Relaxed structures: RuPt

In RuPt, every Ru atom was replaced by Al, Fe or Co. Each began in the structure of RuPt, and the atoms and the lattice relaxed within its symmetry.

RuPt (P4/mmm), relaxed in SCAN+rVV10 (VASP):
{"group": "P4/mmm", "cell": {"a": 2.684, "c": 3.862}, "sites": [["Pt", "1d", 0.5, 0.5, 0.5], ["Ru", "1a", 0, 0, 0]]}

AlPt (P4/mmm), relaxed in PBEsol (VASP):
{"group": "P4/mmm", "cell": {"a": 3.04, "c": 3.102}, "sites": [["Al", "1a", 0, 0, 0], ["Pt", "1d", 0.5, 0.5, 0.5]]}

AlPt (P4/mmm), relaxed in LDA (GPAW):
{"group": "P4/mmm", "cell": {"a": 3.023, "c": 3.077}, "sites": [["Al", "1a", 0, 0, 0], ["Pt", "1d", 0.5, 0.5, 0.5]]}

AlPt (P4/mmm), relaxed in SCAN+rVV10 (VASP):
{"group": "P4/mmm", "cell": {"a": 3.001, "c": 3.083}, "sites": [["Al", "1a", 0, 0, 0], ["Pt", "1d", 0.5, 0.5, 0.5]]}

CoPt (P4/mmm), spin-polarized, relaxed in SCAN+rVV10 (VASP):
{"group": "P4/mmm", "cell": {"a": 2.636, "c": 3.706}, "sites": [["Co", "1a", 0, 0, 0], ["Pt", "1d", 0.5, 0.5, 0.5]]}

CoPt (P4/mmm), held on the lattice of RuPt, spin-polarized, relaxed in PBEsol (VASP):
{"group": "P4/mmm", "cell": {"a": 2.701, "c": 3.871}, "sites": [["Co", "1a", 0, 0, 0], ["Pt", "1d", 0.5, 0.5, 0.5]]}

CoPt (P4/mmm), held on the lattice of RuPt, spin-polarized, relaxed in LDA (GPAW):
{"group": "P4/mmm", "cell": {"a": 2.683, "c": 3.843}, "sites": [["Co", "1a", 0, 0, 0], ["Pt", "1d", 0.5, 0.5, 0.5]]}

CoPt (P4/mmm), held on the lattice of RuPt, spin-polarized, relaxed in SCAN+rVV10 (VASP):
{"group": "P4/mmm", "cell": {"a": 2.684, "c": 3.862}, "sites": [["Co", "1a", 0, 0, 0], ["Pt", "1d", 0.5, 0.5, 0.5]]}
